Relaxed structures: SnZnTe2

In SnZnTe2 at 3 GPa, every Zn atom was replaced by Mg or Cd. Each began in the structure of SnZnTe2, and the atoms and the lattice relaxed at 3 GPa within its symmetry.

SnZnTe2 (R-3m), at 3 GPa, relaxed in PBEsol (VASP):
{"group": "R-3m", "cell": {"a": 4.127, "c": 20.494}, "sites": [["Sn", "3a", 0, 0, 0], ["Te", "6c", 0, 0, 0.2407], ["Zn", "3b", 0, 0, 0.5]]}

SnMgTe2 (R-3m), at 3 GPa, relaxed in PBEsol (VASP):
{"group": "R-3m", "cell": {"a": 4.261, "c": 20.738}, "sites": [["Mg", "3b", 0, 0, 0.5], ["Sn", "3a", 0, 0, 0], ["Te", "6c", 0, 0, 0.243]]}

SnCdTe2 (R-3m), at 3 GPa, relaxed in PBEsol (VASP):
{"group": "R-3m", "cell": {"a": 4.295, "c": 20.625}, "sites": [["Cd", "3b", 0, 0, 0.5], ["Sn", "3a", 0, 0, 0], ["Te", "6c", 0, 0, 0.246]]}
